Relaxed structures: InGa3AlAs5

In InGa3AlAs5, every As atom was replaced by N or P. Each began in the structure of InGa3AlAs5, and the atoms and the lattice relaxed within its symmetry.

InGa3AlAs5 (R3m), relaxed in HSE06 (our DFT code):
{"group": "R3m", "cell": {"a": 4.077, "c": 50.067}, "sites": [["Al", "3a", 0, 0, 0.2008], ["As", "3a", 0, 0, 0.1516], ["As", "3a", 0, 0, 0.347], ["As", "3a", 0, 0, 0.5499], ["As", "3a", 0, 0, 0.7534], ["As", "3a", 0, 0, 0.9485], ["Ga", "3a", 0, 0, 0.5992], ["Ga", "3a", 0, 0, 0.8023], ["Ga", "3a", 0, 0, 0.9977], ["In", "3a", 0, 0, 0.3997]]}

InGa3AlAs5 (R3m), relaxed in optPBE-vdW (VASP):
{"group": "R3m", "cell": {"a": 4.142, "c": 50.835}, "sites": [["Al", "3a", 0, 0, 0.7991], ["As", "3a", 0, 0, 0.0516], ["As", "3a", 0, 0, 0.2465], ["As", "3a", 0, 0, 0.4504], ["As", "3a", 0, 0, 0.6531], ["As", "3a", 0, 0, 0.8482], ["Ga", "3a", 0, 0, 0.0024], ["Ga", "3a", 0, 0, 0.1975], ["Ga", "3a", 0, 0, 0.401], ["In", "3a", 0, 0, 0.6003]]}

InGa3AlAs5 (R3m), relaxed in r2SCAN+D3(BJ)+SOC (our DFT code):
{"group": "R3m", "cell": {"a": 4.049, "c": 49.744}, "sites": [["Al", "3a", 0, 0, 0.2009], ["As", "3a", 0, 0, 0.1517], ["As", "3a", 0, 0, 0.3468], ["As", "3a", 0, 0, 0.5499], ["As", "3a", 0, 0, 0.7535], ["As", "3a", 0, 0, 0.9484], ["Ga", "3a", 0, 0, 0.5992], ["Ga", "3a", 0, 0, 0.8024], ["Ga", "3a", 0, 0, 0.9976], ["In", "3a", 0, 0, 0.3996]]}

InGa3AlAs5 (R3m), relaxed in B3LYP (our DFT code):
{"group": "R3m", "cell": {"a": 4.133, "c": 50.756}, "sites": [["Al", "3a", 0, 0, 0.2008], ["As", "3a", 0, 0, 0.1518], ["As", "3a", 0, 0, 0.3471], ["As", "3a", 0, 0, 0.5497], ["As", "3a", 0, 0, 0.7534], ["As", "3a", 0, 0, 0.9484], ["Ga", "3a", 0, 0, 0.599], ["Ga", "3a", 0, 0, 0.8023], ["Ga", "3a", 0, 0, 0.9977], ["In", "3a", 0, 0, 0.3998]]}

InGa3AlAs5 (R3m), relaxed in rev-vdW-DF2 (CP2K):
{"group": "R3m", "cell": {"a": 4.13, "c": 50.637}, "sites": [["Al", "3a", 0, 0, 0.2007], ["As", "3a", 0, 0, 0.1516], ["As", "3a", 0, 0, 0.347], ["As", "3a", 0, 0, 0.5496], ["As", "3a", 0, 0, 0.7533], ["As", "3a", 0, 0, 0.9486], ["Ga", "3a", 0, 0, 0.5992], ["Ga", "3a", 0, 0, 0.8022], ["Ga", "3a", 0, 0, 0.998], ["In", "3a", 0, 0, 0.3996]]}

InGa3AlN5 (R3m), relaxed in HSE06 (our DFT code):
{"group": "R3m", "cell": {"a": 3.226, "c": 39.798}, "sites": [["Al", "3a", 0, 0, 0.7992], ["Ga", "3a", 0, 0, 0.0038], ["Ga", "3a", 0, 0, 0.196], ["Ga", "3a", 0, 0, 0.4021], ["In", "3a", 0, 0, 0.6001], ["N", "3a", 0, 0, 0.0526], ["N", "3a", 0, 0, 0.2442], ["N", "3a", 0, 0, 0.4512], ["N", "3a", 0, 0, 0.6544], ["N", "3a", 0, 0, 0.8464]]}

InGa3AlN5 (R3m), relaxed in optPBE-vdW (VASP):
{"group": "R3m", "cell": {"a": 3.268, "c": 40.359}, "sites": [["Al", "3a", 0, 0, 0.7991], ["Ga", "3a", 0, 0, 0.0039], ["Ga", "3a", 0, 0, 0.1959], ["Ga", "3a", 0, 0, 0.4023], ["In", "3a", 0, 0, 0.6001], ["N", "3a", 0, 0, 0.0527], ["N", "3a", 0, 0, 0.244], ["N", "3a", 0, 0, 0.4515], ["N", "3a", 0, 0, 0.6546], ["N", "3a", 0, 0, 0.8461]]}

InGa3AlN5 (R3m), relaxed in r2SCAN+D3(BJ)+SOC (our DFT code):
{"group": "R3m", "cell": {"a": 3.217, "c": 39.755}, "sites": [["Al", "3a", 0, 0, 0.7991], ["Ga", "3a", 0, 0, 0.0039], ["Ga", "3a", 0, 0, 0.1959], ["Ga", "3a", 0, 0, 0.4022], ["In", "3a", 0, 0, 0.6003], ["N", "3a", 0, 0, 0.0527], ["N", "3a", 0, 0, 0.2439], ["N", "3a", 0, 0, 0.4512], ["N", "3a", 0, 0, 0.6547], ["N", "3a", 0, 0, 0.8462]]}

InGa3AlP5 (R3m), relaxed in HSE06 (our DFT code):
{"group": "R3m", "cell": {"a": 3.925, "c": 48.228}, "sites": [["Al", "3a", 0, 0, 0.2008], ["Ga", "3a", 0, 0, 0.5992], ["Ga", "3a", 0, 0, 0.8024], ["Ga", "3a", 0, 0, 0.9975], ["In", "3a", 0, 0, 0.3996], ["P", "3a", 0, 0, 0.1517], ["P", "3a", 0, 0, 0.3468], ["P", "3a", 0, 0, 0.5499], ["P", "3a", 0, 0, 0.7536], ["P", "3a", 0, 0, 0.9484]]}

InGa3AlP5 (R3m), relaxed in optPBE-vdW (VASP):
{"group": "R3m", "cell": {"a": 3.968, "c": 48.748}, "sites": [["Al", "3a", 0, 0, 0.7991], ["Ga", "3a", 0, 0, 0.0026], ["Ga", "3a", 0, 0, 0.1974], ["Ga", "3a", 0, 0, 0.401], ["In", "3a", 0, 0, 0.6003], ["P", "3a", 0, 0, 0.0517], ["P", "3a", 0, 0, 0.2462], ["P", "3a", 0, 0, 0.4503], ["P", "3a", 0, 0, 0.6533], ["P", "3a", 0, 0, 0.8481]]}

InGa3AlP5 (R3m), relaxed in r2SCAN+D3(BJ)+SOC (our DFT code):
{"group": "R3m", "cell": {"a": 3.902, "c": 47.973}, "sites": [["Al", "3a", 0, 0, 0.2009], ["Ga", "3a", 0, 0, 0.5992], ["Ga", "3a", 0, 0, 0.8025], ["Ga", "3a", 0, 0, 0.9974], ["In", "3a", 0, 0, 0.3995], ["P", "3a", 0, 0, 0.1517], ["P", "3a", 0, 0, 0.3466], ["P", "3a", 0, 0, 0.55], ["P", "3a", 0, 0, 0.7538], ["P", "3a", 0, 0, 0.9484]]}

InGa3AlP5 (R3m), relaxed in B3LYP (our DFT code):
{"group": "R3m", "cell": {"a": 3.971, "c": 48.796}, "sites": [["Al", "3a", 0, 0, 0.2008], ["Ga", "3a", 0, 0, 0.599], ["Ga", "3a", 0, 0, 0.8025], ["Ga", "3a", 0, 0, 0.9975], ["In", "3a", 0, 0, 0.3998], ["P", "3a", 0, 0, 0.1519], ["P", "3a", 0, 0, 0.3469], ["P", "3a", 0, 0, 0.5497], ["P", "3a", 0, 0, 0.7536], ["P", "3a", 0, 0, 0.9484]]}

InGa3AlP5 (R3m), relaxed in rev-vdW-DF2 (CP2K):
{"group": "R3m", "cell": {"a": 3.951, "c": 48.539}, "sites": [["Al", "3a", 0, 0, 0.201], ["Ga", "3a", 0, 0, 0.5991], ["Ga", "3a", 0, 0, 0.8027], ["Ga", "3a", 0, 0, 0.9972], ["In", "3a", 0, 0, 0.3996], ["P", "3a", 0, 0, 0.152], ["P", "3a", 0, 0, 0.3466], ["P", "3a", 0, 0, 0.5498], ["P", "3a", 0, 0, 0.7539], ["P", "3a", 0, 0, 0.9482]]}

InGa3AlP5 (R3m), held on the lattice of InGa3AlAs5, relaxed in HSE06 (our DFT code):
{"group": "R3m", "cell": {"a": 4.077, "c": 50.067}, "sites": [["Al", "3a", 0, 0, 0.2007], ["Ga", "3a", 0, 0, 0.5991], ["Ga", "3a", 0, 0, 0.8022], ["Ga", "3a", 0, 0, 0.9976], ["In", "3a", 0, 0, 0.4001], ["P", "3a", 0, 0, 0.1517], ["P", "3a", 0, 0, 0.347], ["P", "3a", 0, 0, 0.5498], ["P", "3a", 0, 0, 0.7534], ["P", "3a", 0, 0, 0.9485]]}

InGa3AlP5 (R3m), held on the lattice of InGa3AlAs5, relaxed in PBEsol (our DFT code):
{"group": "R3m", "cell": {"a": 4.064, "c": 49.87}, "sites": [["Al", "3a", 0, 0, 0.2007], ["Ga", "3a", 0, 0, 0.5991], ["Ga", "3a", 0, 0, 0.8022], ["Ga", "3a", 0, 0, 0.9976], ["In", "3a", 0, 0, 0.4], ["P", "3a", 0, 0, 0.1516], ["P", "3a", 0, 0, 0.3469], ["P", "3a", 0, 0, 0.5499], ["P", "3a", 0, 0, 0.7534], ["P", "3a", 0, 0, 0.9485]]}

InGa3AlP5 (R3m), held on the lattice of InGa3AlAs5, relaxed in r2SCAN (our DFT code):
{"group": "R3m", "cell": {"a": 4.07, "c": 49.98}, "sites": [["Al", "3a", 0, 0, 0.2007], ["Ga", "3a", 0, 0, 0.5991], ["Ga", "3a", 0, 0, 0.8022], ["Ga", "3a", 0, 0, 0.9975], ["In", "3a", 0, 0, 0.4001], ["P", "3a", 0, 0, 0.1517], ["P", "3a", 0, 0, 0.3469], ["P", "3a", 0, 0, 0.5499], ["P", "3a", 0, 0, 0.7535], ["P", "3a", 0, 0, 0.9485]]}

InGa3AlP5 (R3m), held on the lattice of InGa3AlAs5, relaxed in optPBE-vdW (VASP):
{"group": "R3m", "cell": {"a": 4.142, "c": 50.836}, "sites": [["Al", "3a", 0, 0, 0.2007], ["Ga", "3a", 0, 0, 0.5988], ["Ga", "3a", 0, 0, 0.8024], ["Ga", "3a", 0, 0, 0.9975], ["In", "3a", 0, 0, 0.4003], ["P", "3a", 0, 0, 0.152], ["P", "3a", 0, 0, 0.347], ["P", "3a", 0, 0, 0.5495], ["P", "3a", 0, 0, 0.7536], ["P", "3a", 0, 0, 0.9483]]}

InGa3AlP5 (R3m), held on the lattice of InGa3AlAs5, relaxed in r2SCAN+D3(BJ)+SOC (our DFT code):
{"group": "R3m", "cell": {"a": 4.05, "c": 49.746}, "sites": [["Al", "3a", 0, 0, 0.2008], ["Ga", "3a", 0, 0, 0.5991], ["Ga", "3a", 0, 0, 0.8022], ["Ga", "3a", 0, 0, 0.9975], ["In", "3a", 0, 0, 0.4], ["P", "3a", 0, 0, 0.1517], ["P", "3a", 0, 0, 0.3469], ["P", "3a", 0, 0, 0.5499], ["P", "3a", 0, 0, 0.7535], ["P", "3a", 0, 0, 0.9485]]}
